Tetragonal Ca2ZnO2ClBr from first principles

This crystal was built from Sr2ZnO2ClBr (I4mm) by replacing Sr by Ca.

How was it computed?
r2SCAN: meta-GGA DFT (our DFT code), gave the structure
HISS: hybrid DFT (our DFT code), at the r2SCAN geometry
PBEsol: plane-wave DFT (our DFT code), relaxed for itself

Computing times, on virtual CPUs of a shared AMD EPYC server
Method | k-points | One run
r2SCAN (our DFT code) | 6×6×6 | 36 s on 1 CPU
PBEsol (our DFT code) | 6×6×6 | 17 s on 1 CPU
HISS (our DFT code) | 3×3×3 | 47 s on 1 CPU
One run is the wall time to compute the 7-atom cell from scratch, at fixed geometry with those k-points, plus any analysis of its bands, orbitals and charges, which differs between methods.

A machine-learned potential finds that this structure, once disturbed, distorts and gains at least 25 meV per atom. The formation energy's elemental references include the Br2 molecule. HISS is a doubly range-separated hybrid on PBE, with exact exchange only at middle range.

Where are the atoms?
The crystal is tetragonal (I4mm). Its primitive cell in extended XYZ format, in Å:
7
Lattice="0 -3.951 0 -3.951 0 0 1.9755 -1.9755 -7.9411" pbc="T T T"
O -1.976 -3.951 -6.364
O 0 -1.976 -6.364
Cl 0 -3.951 -3.698
Zn 0 -3.951 -6.335
Br -1.976 -1.976 -1.313
Ca -1.976 -1.976 -7.842
Ca -1.976 -1.976 -4.818

What does the calculation predict?
Band gap (eV): r2SCAN gives 2.46, HISS gives 4.19, PBEsol gives 1.83
Formation energy (eV/atom): r2SCAN gives −2.439, PBEsol gives −2.240
Volume per atom (Å³): r2SCAN gives 17.71, PBEsol gives 17.10
Mean static permittivity: r2SCAN gives 13.7, PBEsol gives 16.1
Bulk modulus (GPa): PBEsol gives 50

In r2SCAN the gap is indirect; the valence edge is mainly O p and Zn d. GAM in the program VASP disagrees on the volume per atom, giving 19.31 Å³.

What is known of its stability?
At 0 K, r2SCAN finds no imaginary vibration at the zone centre, though the machine-learned potential SevenNet-l3i5+D3(BJ) finds it unstable, with imaginary vibration in a supercell of 28 atoms (down to 107i cm⁻¹).